Relaxed structures from a DFT study of interstitial C in BaTiO3 (R3m)

They can include metastable forms and reference structures, such as a clean host or a free molecule. Learned potentials proposed many of the starting structures, and made any amorphous part.

A periodic cell (Ba26CO78Ti26, charge -2), relaxed in r2SCAN:
131
Lattice="-2.8399 11.4772 -4.6628 -8.5196 -1.6396 -9.3255 -5.6797 6.5584 9.3255" pbc="T T T"
Ba -11.343 9.828 -13.942
O -9.91 4.118 -11.543
O -9.957 9.014 -11.536
Ti -11.331 9.839 -10.503
Ba -8.516 8.207 -9.281
O -8.482 3.319 -9.244
O -9.953 5.776 -9.197
O -11.361 8.182 -9.195
O -12.791 10.668 -9.188
O -9.91 10.653 -9.196
O -7.113 10.664 -9.198
O -14.184 13.103 -9.221
Ti -11.35 6.542 -8.18
Ti -8.521 1.642 -8.127
Ti -8.445 11.478 -8.147
C -10.202 2.252 -7.194
Ba -8.441 5.083 -6.973
O -8.483 -0.032 -6.862
O -7.002 2.443 -6.931
O -11.354 4.911 -6.888
O -5.667 4.902 -6.867
O -12.794 7.393 -6.859
O -9.903 7.417 -6.861
O -7.095 7.434 -6.859
Ba -11.343 9.843 -6.941
O -8.509 9.832 -6.864
Ba -5.665 9.843 -6.945
O -12.78 12.298 -6.875
O -9.956 12.301 -6.84
O -9.49 2.913 -6.287
Ti -5.697 3.27 -5.861
Ti -11.343 3.312 -5.787
Ti -8.508 8.22 -5.829
Ti -11.295 13.151 -5.784
O -7.14 4.103 -4.556
Ba -11.353 6.577 -4.61
Ba -5.675 6.551 -4.616
Ba -14.181 11.482 -4.619
Ba -8.504 11.496 -4.612
O -9.976 13.92 -4.567
Ba -8.424 1.56 -4.453
O -5.668 1.621 -4.54
O -4.229 4.126 -4.536
O -8.503 6.569 -4.539
O -12.752 9.031 -4.536
O -9.946 9.046 -4.54
O -7.077 9.038 -4.532
O -4.283 9.022 -4.53
O -11.356 11.445 -4.531
O -5.685 11.438 -4.547
O -15.606 13.937 -4.537
O -12.807 13.939 -4.533
O -10.006 4.247 -4.373
Ti -8.553 4.933 -3.498
Ti -2.832 4.916 -3.55
Ti -11.359 9.838 -3.516
Ti -5.663 9.817 -3.522
Ti -14.197 14.733 -3.498
Ba -11.343 3.278 -2.255
Ba -5.666 3.282 -2.279
Ba -14.184 8.192 -2.288
Ba -8.527 8.198 -2.281
Ba -2.826 8.2 -2.281
Ba -5.718 13.011 -2.277
Ba -11.359 13.118 -2.286
O -4.266 0.81 -2.24
O -8.508 3.258 -2.197
O -2.845 3.253 -2.232
O -12.745 5.725 -2.24
O -9.915 5.783 -2.156
O -7.067 5.774 -2.204
O -4.291 5.773 -2.227
O -11.346 8.176 -2.223
O -5.682 8.191 -2.208
O -7.14 10.643 -2.191
O -12.786 10.671 -2.227
O -9.927 10.665 -2.191
O -4.235 10.666 -2.207
O -14.19 13.106 -2.211
O -8.537 13.07 -2.211
O -12.772 15.591 -2.197
Ti -2.762 1.666 -1.159
Ti -11.401 6.564 -1.172
Ti -5.688 6.562 -1.201
Ti -14.191 11.427 -1.178
Ti -8.519 11.468 -1.192
O -1.383 2.383 -0.023
Ba -8.521 4.921 0.048
Ba -2.861 4.955 -0.029
O -12.76 7.329 0.028
Ba -11.365 9.831 0.043
Ba -5.668 9.841 0.048
Ba -8.51 14.751 0.042
O -4.278 2.472 0.113
O -11.351 4.876 0.128
O -5.701 4.902 0.095
O -7.116 7.404 0.131
O -4.237 7.402 0.12
O -8.519 9.82 0.138
O -12.728 12.339 0.123
O -9.947 12.313 0.133
O -7.07 12.311 0.131
O -11.339 14.742 0.128
O -9.911 7.411 0.153
Ti -8.53 8.206 1.139
Ti -11.328 13.135 1.128
Ti -5.633 13.14 1.146
Ti -5.597 3.33 1.191
O -7.169 4.101 2.44
O -4.42 4.104 2.419
Ba -11.357 6.548 2.378
Ba -5.676 6.569 2.369
Ba -8.509 11.477 2.371
O -8.517 6.539 2.461
O -9.929 9.043 2.473
O -7.063 9.039 2.469
O -5.676 11.449 2.463
O -9.91 13.947 2.46
O -7.121 13.953 2.453
O -8.517 16.364 2.462
Ti -8.504 4.922 3.46
Ti -5.668 9.846 3.456
Ti -8.498 14.75 3.463
Ba -8.514 8.202 4.711
O -7.086 5.74 4.772
O -4.319 5.73 4.768
O -5.677 8.167 4.789
O -7.113 10.674 4.79
O -8.511 13.098 4.781
Ti -5.682 6.56 5.788
O -7.127 7.356 7.075

A periodic cell (Ba26CO78Ti26, charge -1, atomic moments summing to 0.7 μB), relaxed in r2SCAN:
131
Lattice="-2.8399 11.4772 -4.6628 -8.5196 -1.6396 -9.3255 -5.6797 6.5584 9.3255" pbc="T T T"
O -9.87 9.083 -11.721
O -9.927 4.092 -11.567
Ti -11.438 9.876 -10.47
C -10.992 8.032 -9.538
Ba -8.389 8.206 -9.293
O -12.83 10.795 -9.272
O -8.493 3.206 -9.215
O -9.864 5.587 -9.23
O -9.95 10.663 -9.19
O -7.138 10.679 -9.198
O -14.234 13.132 -9.2
O -11.942 8.434 -8.735
Ti -8.522 1.603 -8.204
Ti -8.559 11.485 -8.193
Ti -11.4 6.539 -8.132
Ba -8.516 4.909 -6.97
Ba -5.695 9.838 -6.961
O -8.486 -0.009 -6.924
O -9.97 2.457 -6.867
O -7.077 2.48 -6.87
O -11.333 4.878 -6.892
O -5.673 4.898 -6.874
O -9.944 7.407 -6.9
O -7.135 7.396 -6.872
O -8.526 9.819 -6.864
O -12.772 12.326 -6.883
O -9.957 12.322 -6.874
Ba -11.344 9.955 -6.797
Ti -11.361 3.266 -5.876
Ti -5.686 3.28 -5.877
Ti -8.549 8.204 -5.875
Ti -11.422 13.178 -5.839
Ba -8.521 1.658 -4.622
O -8.53 6.54 -4.557
Ba -11.366 6.571 -4.605
Ba -5.695 6.559 -4.641
Ba -14.208 11.495 -4.617
Ba -8.547 11.481 -4.63
Ba -2.859 11.478 -4.624
O -15.598 13.939 -4.582
O -12.752 13.937 -4.596
O -5.694 1.611 -4.546
O -9.924 4.12 -4.547
O -7.127 4.122 -4.544
O -4.254 4.101 -4.541
O -12.784 9.037 -4.532
O -9.969 9.029 -4.539
O -7.087 9.033 -4.54
O -4.304 9.037 -4.544
O -11.365 11.459 -4.52
O -5.698 11.453 -4.532
O -9.913 13.97 -4.547
Ti -2.838 4.905 -3.56
Ti -8.536 4.929 -3.549
Ti -5.699 9.839 -3.547
Ti -11.424 9.854 -3.485
Ti -14.289 14.804 -3.493
Ba -2.865 8.152 -2.38
Ba -11.371 3.291 -2.296
Ba -5.698 3.274 -2.305
Ba -14.208 8.208 -2.285
Ba -8.553 8.204 -2.313
Ba -11.395 13.123 -2.315
Ba -5.699 13.121 -2.308
O -4.247 0.834 -2.204
O -8.522 3.273 -2.228
O -2.854 3.252 -2.212
O -12.773 5.75 -2.214
O -9.96 5.766 -2.233
O -7.088 5.759 -2.217
O -4.302 5.755 -2.213
O -11.364 8.173 -2.208
O -5.706 8.175 -2.213
O -12.772 10.645 -2.231
O -9.93 10.682 -2.203
O -7.155 10.681 -2.211
O -4.26 10.672 -2.186
O -14.207 13.092 -2.229
O -8.541 13.105 -2.214
O -12.729 15.596 -2.226
Ti -2.852 1.638 -1.218
Ti -11.378 6.537 -1.201
Ti -5.69 6.56 -1.224
Ti -14.282 11.498 -1.162
Ti -8.56 11.502 -1.226
O -11.322 4.901 0.049
Ba -8.537 4.926 0.024
Ba -2.843 4.915 0.032
Ba -11.387 9.836 0.027
Ba -5.868 9.824 0.01
Ba -8.524 14.772 0.025
O -4.296 2.478 0.124
O -1.413 2.465 0.119
O -5.682 4.909 0.119
O -12.794 7.369 0.105
O -9.936 7.389 0.128
O -7.15 7.396 0.126
O -4.24 7.415 0.112
O -8.57 9.811 0.132
O -12.723 12.314 0.118
O -9.945 12.312 0.123
O -7.091 12.328 0.121
O -11.325 14.732 0.124
Ti -5.689 3.293 1.105
Ti -8.556 8.194 1.124
Ti -11.339 13.109 1.116
Ti -5.689 13.13 1.113
Ba -11.373 6.555 2.368
Ba -5.696 6.562 2.362
O -5.663 11.447 2.425
Ba -8.523 11.478 2.369
O -7.139 13.949 2.442
O -8.536 16.366 2.449
O -7.117 4.128 2.451
O -4.243 4.122 2.451
O -8.526 6.542 2.456
O -9.973 9.027 2.459
O -7.107 9.037 2.461
O -9.928 13.946 2.452
O -4.339 8.924 2.583
Ti -8.507 4.932 3.443
Ti -5.685 9.833 3.448
Ti -8.52 14.759 3.43
Ba -8.541 8.191 4.698
O -7.094 5.756 4.785
O -4.301 5.778 4.774
O -5.733 8.179 4.83
O -7.145 10.666 4.778
O -8.536 13.072 4.76
Ti -5.69 6.57 5.776
O -7.146 7.382 7.129

A periodic cell (Ba12CO36Ti12, charge +3, atomic moments summing to 0.9 μB), relaxed in r2SCAN:
61
Lattice="-5.6797 6.5584 -4.6628 2.8399 8.198 4.6628 5.6797 6.5584 -4.6628" pbc="T T T"
Ba -0.022 9.807 -6.966
O 1.443 12.275 -6.973
O 1.439 17.224 -6.953
O -2.844 9.803 -6.924
O 2.832 9.809 -6.873
Ti -0.057 13.137 -6.459
Ti 2.805 8.342 -5.685
O 2.812 6.544 -4.62
Ba -0.017 6.565 -4.602
O 4.254 9.031 -4.633
O 1.435 9.06 -4.583
Ba -2.83 11.468 -4.649
Ba 2.857 11.502 -4.6
O -1.106 13.752 -4.551
O 2.771 16.322 -4.561
Ba 0 16.406 -4.639
O -2.828 6.541 -4.506
O -1.343 9.124 -4.537
C 0.063 13.09 -4.493
O 4.176 13.957 -4.549
O 0.038 11.763 -4.436
O 1.19 13.782 -4.425
Ti 5.747 9.877 -3.564
Ti 2.98 14.839 -3.378
Ti -0.063 9.738 -3.294
O 4.174 5.686 -2.394
O 5.66 8.29 -2.393
O 1.368 5.773 -2.259
Ba -2.814 8.205 -2.29
Ba 2.788 8.235 -2.284
O 4.233 10.692 -2.275
Ba 5.674 13.125 -2.318
O 4.238 15.585 -2.263
O -1.4 5.76 -2.202
O -0.004 8.23 -2.237
O -1.412 10.648 -2.219
O 1.429 10.66 -2.221
O -2.803 13.059 -2.239
O 2.821 13.099 -2.208
O -1.375 15.56 -2.242
O 1.404 15.592 -2.202
Ba 0.004 13.116 -1.927
Ti 0.013 6.452 -1.173
Ti -2.881 11.49 -1.192
Ti 2.876 11.483 -1.234
Ti 0.005 16.412 -1.248
O 7.061 12.289 0.025
O 1.392 2.516 0.061
O 0.001 4.946 0.053
O 1.512 7.363 0.083
O 2.912 9.732 0.08
Ba -0.007 9.845 0.09
O -1.416 12.277 0.138
O 4.257 12.283 0.063
O 1.408 12.281 0.153
Ti 5.647 13.111 1.029
Ti 2.701 8.28 1.239
Ti 0.021 13.093 1.173
Ba 2.853 11.475 2.33
O 1.444 8.996 2.358
Ba 2.842 8.206 4.529

A periodic cell (Ba12CO36Ti12, charge +4), relaxed in HSE06:
61
Lattice="-5.6797 6.5584 -4.6628 2.8399 8.198 4.6628 5.6797 6.5584 -4.6628" pbc="T T T"
O -1.37 12.214 -7.011
O 1.434 12.25 -6.959
O -2.824 9.796 -6.938
O 2.851 9.772 -6.879
O 0.003 14.676 -6.932
Ti 0.165 13.115 -5.886
Ti 2.977 8.3 -5.826
Ba -0.029 6.626 -4.691
O -4.244 8.969 -4.654
Ba 2.891 11.494 -4.679
O 1.423 13.791 -4.693
O -2.862 6.449 -4.578
O -1.379 9.011 -4.608
O 1.401 9.003 -4.619
O 0.002 11.406 -4.639
Ba -2.778 11.516 -4.646
O 4.272 13.934 -4.624
Ba 0.193 16.005 -4.58
O 2.849 16.322 -4.573
O 2.848 6.508 -4.511
O 4.27 9.036 -4.543
Ti 0.018 9.818 -3.7
Ti 5.927 9.774 -3.62
Ti 3.015 14.795 -3.478
Ti 2.835 5.198 -3.256
Ba 5.868 13.337 -2.587
Ba -2.774 8.129 -2.371
Ba -0.061 13.134 -2.387
Ba -0.025 3.289 -2.279
O 0.024 8.146 -2.263
Ba 2.875 8.27 -2.313
O -4.131 10.501 -2.322
O -1.358 10.633 -2.276
O 1.506 10.642 -2.31
O 2.804 13.065 -2.259
O 4.258 15.514 -2.329
O -1.363 15.576 -2.289
O 1.419 15.554 -2.262
Ba 2.88 17.985 -2.325
O -1.311 5.745 -2.247
O 1.482 5.778 -2.187
O -2.859 12.96 -2.162
O 4.593 11.18 -1.527
Ti -2.718 11.326 -1.37
Ti -0.059 6.636 -1.284
Ti 0.027 16.427 -1.35
Ti 2.506 11.596 -1.188
C 4.972 11.874 -0.528
O 6.195 12.082 -0.214
Ba 0.002 9.835 0.014
O 2.872 9.858 0.047
O 1.325 12.261 0.022
O 4.227 7.369 0.056
O 1.519 7.471 0.057
O -1.479 12.268 0.113
O 0.031 4.808 0.181
O 4.08 12.408 0.201
Ti 2.902 8.303 0.987
Ti -0.143 13.138 1.052
O 1.425 9.086 2.447
Ba 2.854 8.2 4.603

A periodic cell (Ba12CO36Ti12, charge +3, net moment 1 μB), relaxed in HSE06:
61
Lattice="-5.6797 6.5584 -4.6628 2.8399 8.198 4.6628 5.6797 6.5584 -4.6628" pbc="T T T"
Ba 0.024 13.119 -9.281
Ba 0.021 9.878 -6.936
O 2.845 9.859 -6.93
O -0.078 14.666 -6.859
O 1.318 12.331 -6.842
O 1.449 17.218 -6.834
Ti 0.164 13.222 -5.711
Ti -2.91 8.077 -5.62
O 2.824 6.667 -4.733
Ba 2.829 11.482 -4.67
O -2.845 6.605 -4.563
Ba -0.06 6.602 -4.621
O 4.309 9.034 -4.617
O 1.377 9.065 -4.593
O 1.392 13.955 -4.583
O 1.433 18.842 -4.63
O -4.255 9.004 -4.524
O -1.398 9.021 -4.524
O -0.017 11.452 -4.513
O -1.442 13.954 -4.506
O 2.82 16.346 -4.504
Ba -2.824 11.467 -4.264
Ti 0.043 9.848 -3.599
Ti 5.629 9.848 -3.589
Ti 2.788 14.936 -3.364
Ba 5.673 13.116 -2.477
O 1.768 5.528 -2.256
Ba 2.84 8.21 -2.338
O 1.425 10.64 -2.25
O 4.214 10.65 -2.312
Ba -0.017 13.109 -2.271
O 2.812 13.076 -2.287
O 4.26 15.59 -2.301
C 2.922 4.873 -2.175
O -1.309 5.727 -2.232
O 0.08 8.073 -2.233
Ba -2.847 8.229 -2.244
O -2.832 13.086 -2.158
O 1.448 15.613 -2.236
O -1.314 15.702 -2.169
O 2.893 3.568 -2.075
O 4.026 5.565 -2.079
O -1.457 10.661 -2.145
Ti 2.834 11.48 -1.359
Ti 5.741 16.401 -1.289
Ti -2.849 11.483 -1.189
Ti -0.172 6.655 -1.107
O 4.167 12.233 -0.067
O -1.388 7.353 0.022
Ba 0.008 9.846 -0.031
Ba 5.644 9.818 0.012
O 0.045 4.846 0.099
O 1.47 7.352 0.098
O 2.839 9.771 0.083
O 1.343 12.345 0.096
O -1.39 12.34 0.161
Ti 5.607 13.149 0.518
Ti 2.831 8.203 1.03
Ti 0.013 12.99 1.139
Ba 2.853 11.463 2.312
O 1.38 9.08 2.394

A periodic cell (Ba12CO36Ti12, charge +2), relaxed in HSE06:
61
Lattice="-5.6797 6.5584 -4.6628 2.8399 8.198 4.6628 5.6797 6.5584 -4.6628" pbc="T T T"
O 1.26 12.379 -7.016
O -2.846 9.778 -6.93
O 2.79 9.833 -6.859
Ti -0.249 13.252 -6.438
O 4.267 9.029 -4.655
Ba -2.819 11.486 -4.696
C 0.559 12.797 -4.743
O 2.8 6.531 -4.638
Ba -0.014 6.551 -4.643
Ba 3.002 11.396 -4.622
O 2.759 16.281 -4.555
O -2.854 6.544 -4.517
O 1.349 9.104 -4.527
O -1.367 9.151 -4.536
O 4.178 13.96 -4.526
O 1.392 13.619 -4.255
O 0.259 11.667 -4.247
Ti 5.8 9.872 -3.615
Ti 0.003 9.671 -3.418
Ti 3.028 14.839 -3.406
O 4.095 5.649 -2.371
Ba 2.758 8.269 -2.395
O 5.674 8.371 -2.385
Ba 5.715 13.126 -2.372
O 1.317 5.799 -2.261
Ba -2.821 8.202 -2.317
O -0.025 8.231 -2.257
O -4.229 10.677 -2.324
O 4.234 10.713 -2.277
O -2.819 13.062 -2.281
O -1.37 15.572 -2.272
O 4.237 15.601 -2.273
Ba 2.835 18.026 -2.343
O -1.438 5.789 -2.185
O -1.443 10.688 -2.214
O 1.393 15.587 -2.205
O 1.47 10.645 -2.136
O 2.882 13.113 -2.142
Ba -0.016 13.144 -2.027
Ti -2.819 11.494 -1.295
Ti 2.893 11.487 -1.285
Ti 0.006 16.416 -1.321
Ti 0.017 6.479 -1.228
Ti 5.799 16.456 -1.215
O 4.166 7.427 -0.111
O 1.391 2.518 0.034
O 0.024 4.942 0.036
Ba 5.694 9.846 -0.023
Ba 0.023 9.872 0.033
O 7.04 12.305 0
O 1.428 7.419 0.061
O 2.856 9.807 0.101
O -1.436 12.3 0.106
O 4.264 12.272 0.088
O 1.331 12.355 0.176
Ti 2.881 8.197 0.949
Ti 5.683 13.11 0.949
Ti -0.022 13.14 1.127
Ba 2.864 11.482 2.268
O 1.348 9.073 2.401
Ba 2.868 8.197 4.46

A periodic cell (Ba12CO36Ti12, charge +1, net moment 1 μB), relaxed in HSE06:
61
Lattice="-5.6797 6.5584 -4.6628 2.8399 8.198 4.6628 5.6797 6.5584 -4.6628" pbc="T T T"
O -2.826 9.802 -6.924
O 2.849 9.797 -6.892
O -1.351 12.333 -6.899
O 1.437 12.296 -6.931
O 0.069 14.708 -6.923
O 1.433 17.222 -6.927
Ti -0.056 13.209 -5.932
Ba -0.017 6.62 -4.661
Ba -2.769 11.508 -4.715
Ba 2.783 11.511 -4.736
O -2.837 6.516 -4.556
O 2.829 6.493 -4.556
O -4.138 8.973 -4.626
O -1.344 9.05 -4.558
O 1.473 13.947 -4.556
O 1.423 9.051 -4.544
O 4.362 9.087 -4.528
O 0.021 11.44 -4.545
O 4.239 13.913 -4.527
Ba 0.158 16.341 -4.523
O 2.853 16.336 -4.55
Ti 5.872 9.843 -3.765
Ti 0.006 9.854 -3.61
Ti 2.855 14.722 -3.585
Ti -2.987 5.004 -3.541
C 4.367 10.801 -2.531
Ba 2.742 8.052 -2.388
Ba -0.065 13.144 -2.359
Ba 5.737 13.215 -2.357
O 1.393 5.748 -2.28
Ba -2.799 8.206 -2.327
Ba 2.832 18.046 -2.341
O -1.382 5.763 -2.227
O 0.012 8.155 -2.21
O -1.462 10.682 -2.226
O 1.453 10.724 -2.189
O -2.84 13.063 -2.224
O 2.785 13.153 -2.183
O -1.36 15.584 -2.235
O 1.408 15.599 -2.224
O 4.304 15.603 -2.217
O 3.995 10.183 -1.592
Ti 0.004 6.524 -1.291
Ti -2.856 11.475 -1.299
Ti -0.001 16.396 -1.286
Ti 5.655 16.416 -1.275
Ti 2.57 11.669 -1.092
O 0.153 4.868 -0.021
O 4.258 7.436 0.041
Ba -0.051 9.822 -0.003
Ba 8.482 14.752 -0.012
O 1.469 7.383 0.106
O -1.398 12.328 0.106
O 1.385 12.34 0.092
O 4.268 12.287 0.052
O 7.058 12.299 0.081
O 2.653 9.822 0.298
Ti 5.641 13.07 1.013
Ti 2.804 8.234 1.062
Ba 2.82 11.485 2.308
O 1.375 9.002 2.507

A periodic cell (Ba12CO36Ti12), relaxed in HSE06:
61
Lattice="-5.6797 6.5584 -4.6628 2.8399 8.198 4.6628 5.6797 6.5584 -4.6628" pbc="T T T"
O -2.836 9.826 -6.916
O 2.859 9.81 -6.898
O -1.368 12.325 -6.899
O 1.411 12.314 -6.908
O 0.056 14.703 -6.934
O 1.446 17.235 -6.93
Ti -0.006 13.174 -5.972
Ba -2.788 11.506 -4.695
Ba 2.792 11.509 -4.73
O -2.834 6.546 -4.558
O 2.819 6.496 -4.555
O -4.17 9.003 -4.616
O 1.414 9.047 -4.556
O -1.353 9.051 -4.56
O 4.246 13.933 -4.559
O 1.465 13.969 -4.576
O 2.856 16.428 -4.61
O 4.328 9.082 -4.533
O 0.019 11.444 -4.546
Ba 0.179 16.34 -4.519
Ti 5.794 9.865 -3.729
Ti 0.001 9.851 -3.619
Ti 2.846 14.648 -3.513
Ba 2.739 8.026 -2.397
C 4.303 10.844 -2.44
Ba -0.029 13.127 -2.35
Ba 5.728 13.195 -2.353
Ba 2.845 18.043 -2.359
O 1.373 5.74 -2.263
Ba -2.816 8.205 -2.321
O 2.77 13.263 -2.262
O -1.393 5.771 -2.228
O 0.011 8.162 -2.221
O -1.44 10.684 -2.247
O 1.473 10.702 -2.216
O -2.834 13.084 -2.227
O -1.361 15.6 -2.225
O 1.406 15.64 -2.229
O 4.304 15.626 -2.235
O 3.995 10.071 -1.536
Ti -0.017 6.542 -1.28
Ti -2.847 11.417 -1.271
Ti -0.012 16.409 -1.26
Ti 5.662 16.421 -1.273
Ti 2.709 11.496 -1.138
O 0.097 4.88 0.001
Ba -0.054 9.822 -0.002
Ba 2.825 14.783 -0.02
O 1.458 7.382 0.106
O 4.232 7.448 0.063
O -1.369 12.347 0.099
O 4.288 12.283 0.05
O 7.059 12.321 0.085
O 1.391 12.383 0.078
O 2.615 9.829 0.326
Ti 5.658 13.072 1.03
Ti 2.819 8.193 1.068
Ti -0.039 13.157 1.056
Ba 2.828 11.489 2.308
O 1.363 9.006 2.532
Ba 2.831 8.18 4.639

A periodic cell (Ba12CO36Ti12, charge -1, net moment 1 μB), relaxed in HSE06:
61
Lattice="-5.6797 6.5584 -4.6628 2.8399 8.198 4.6628 5.6797 6.5584 -4.6628" pbc="T T T"
O -2.829 9.831 -6.911
O 2.863 9.809 -6.911
O -1.378 12.326 -6.898
O 1.395 12.321 -6.906
O 0.044 14.704 -6.944
Ti -0.008 13.175 -5.969
Ba -2.805 11.5 -4.686
Ba 2.801 11.502 -4.701
O 2.82 6.499 -4.559
O -2.828 6.55 -4.558
O -4.177 9 -4.626
O 4.322 9.007 -4.629
O -1.356 9.056 -4.557
O 1.405 9.056 -4.558
O 0.009 11.454 -4.554
O 4.248 13.944 -4.568
O 1.461 13.981 -4.58
O 2.867 16.435 -4.608
Ba 0.164 16.362 -4.536
Ti 5.713 9.887 -3.692
Ti 0.006 9.873 -3.605
Ti 2.85 14.663 -3.502
C 4.313 10.83 -2.455
Ba 2.746 8.066 -2.406
Ba -0.014 13.135 -2.35
Ba 2.852 18.037 -2.352
O 1.376 5.746 -2.254
Ba -2.828 8.209 -2.328
O -4.17 10.665 -2.284
Ba 5.711 13.167 -2.343
O 2.785 13.255 -2.277
O -1.396 5.772 -2.227
O 0.008 8.159 -2.225
O -1.414 10.685 -2.246
O 1.44 10.703 -2.225
O -2.822 13.086 -2.221
O -1.362 15.599 -2.227
O 1.409 15.639 -2.23
O 4.298 15.623 -2.238
O 3.973 10.033 -1.486
Ti -0.018 6.555 -1.276
Ti -2.837 11.418 -1.271
Ti 5.704 16.42 -1.269
Ti 2.763 11.461 -1.172
Ti -0.03 16.424 -1.237
O 0.069 4.876 0.002
Ba -0.048 9.822 -0.001
Ba 2.83 14.788 -0.028
O 1.449 7.367 0.101
O 4.226 7.443 0.068
O -1.361 12.348 0.102
O 4.281 12.302 0.084
O 7.061 12.32 0.089
O 1.392 12.391 0.082
O 2.593 9.823 0.349
Ti 5.661 13.084 1.04
Ti 2.813 8.191 1.073
Ti -0.013 13.145 1.052
Ba 2.838 11.49 2.32
O 1.359 8.984 2.504
Ba 2.842 8.188 4.64

A periodic cell (Ba12CO36Ti12, net moment 2 μB), relaxed in HSE06:
61
Lattice="-5.6797 6.5584 -4.6628 2.8399 8.198 4.6628 5.6797 6.5584 -4.6628" pbc="T T T"
Ba 0.004 9.843 -6.994
O -2.822 9.81 -6.918
O 2.855 9.785 -6.907
O -1.353 12.337 -6.894
O 1.44 12.303 -6.933
O 0.045 14.711 -6.929
Ti -0.06 13.209 -5.922
Ba -0.006 6.629 -4.67
O 4.357 8.975 -4.692
Ba -2.792 11.494 -4.705
Ba 2.803 11.503 -4.715
O -2.827 6.516 -4.555
O 2.836 6.505 -4.552
O -4.15 8.963 -4.629
O -1.346 9.06 -4.555
O 0.015 11.457 -4.555
O 1.471 13.962 -4.557
O 1.416 9.069 -4.542
O 4.235 13.929 -4.532
Ba 0.145 16.364 -4.543
O 2.861 16.351 -4.549
Ti 5.765 9.85 -3.763
Ti 0.004 9.876 -3.604
Ti 2.863 14.744 -3.577
Ti -2.967 5.005 -3.532
C 4.413 10.712 -2.524
Ba 2.771 8.118 -2.395
Ba -0.056 13.16 -2.357
O 1.403 5.764 -2.266
Ba -2.813 8.214 -2.339
O -4.148 10.656 -2.281
Ba 5.711 13.164 -2.349
O -1.377 5.77 -2.229
O 0.015 8.164 -2.212
O -1.418 10.69 -2.221
O 1.42 10.738 -2.201
O -2.822 13.073 -2.226
O 2.805 13.129 -2.2
O -1.363 15.589 -2.238
O 1.405 15.601 -2.22
O 4.29 15.591 -2.218
O 3.926 10.225 -1.483
Ti 0.017 6.544 -1.294
Ti -2.844 11.468 -1.303
Ti -0.025 16.415 -1.267
Ti 5.708 16.407 -1.275
Ti 2.581 11.653 -1.11
O 0.107 4.86 -0.031
O 4.256 7.43 0.039
Ba -0.054 9.824 0.007
Ba 8.496 14.748 -0.017
O 1.455 7.352 0.098
O -1.377 12.332 0.117
O 1.399 12.34 0.095
O 4.271 12.331 0.091
O 7.066 12.302 0.083
O 2.599 9.798 0.344
Ti 5.652 13.093 1.025
Ti 2.781 8.209 1.076
Ba 2.831 11.49 2.305
O 1.358 8.947 2.471

A periodic cell (Ba12CO36Ti12, charge +4), relaxed in DD-RSH-CAM:
61
Lattice="-5.6797 6.5584 -4.6628 2.8399 8.198 4.6628 5.6797 6.5584 -4.6628" pbc="T T T"
O -1.375 12.216 -7.012
O 1.43 12.236 -6.975
O -2.832 9.804 -6.93
O 2.854 9.764 -6.874
O 0.011 14.668 -6.949
Ti 0.174 13.102 -5.904
Ti 2.982 8.3 -5.815
Ba -0.041 6.641 -4.693
O -4.227 8.955 -4.66
Ba 2.901 11.495 -4.69
O 1.408 13.779 -4.719
O -1.364 9.02 -4.612
O 1.405 9.013 -4.614
O 4.278 9.023 -4.553
O 0.003 11.406 -4.647
Ba -2.776 11.532 -4.643
O 4.282 13.925 -4.614
Ba 0.214 16.01 -4.611
O 2.86 16.313 -4.582
O 2.84 6.52 -4.502
Ti 0.018 9.83 -3.7
Ti 5.946 9.747 -3.628
Ti 3.027 14.786 -3.469
Ti 2.829 5.21 -3.25
Ba 5.888 13.314 -2.582
Ba -2.762 8.11 -2.381
Ba -0.066 13.149 -2.4
Ba -0.03 3.301 -2.273
O 0.032 8.148 -2.262
Ba 2.877 8.278 -2.318
O -4.129 10.478 -2.316
O -1.345 10.617 -2.291
O 1.509 10.655 -2.315
O 2.784 13.078 -2.262
O 4.247 15.501 -2.332
O -1.364 15.589 -2.302
O 1.41 15.568 -2.274
Ba 2.883 17.98 -2.326
O -1.289 5.756 -2.231
O 1.488 5.794 -2.171
O -2.857 12.916 -2.134
O 4.559 11.21 -1.489
Ti -2.695 11.289 -1.375
Ti 0.022 16.442 -1.358
Ti -0.042 6.653 -1.282
Ti 2.493 11.604 -1.194
C 4.93 11.898 -0.496
O 6.141 12.096 -0.185
Ba 0.012 9.825 0.024
O 2.857 9.871 0.044
O 1.315 12.262 0.018
O 4.221 7.398 0.057
O 1.525 7.483 0.068
O -1.468 12.243 0.105
O -0.027 14.624 0.084
O 0.041 4.779 0.201
O 4.046 12.434 0.219
Ti 2.912 8.335 0.979
Ti -0.148 13.121 1.041
O 1.42 9.082 2.458
Ba 2.858 8.188 4.591
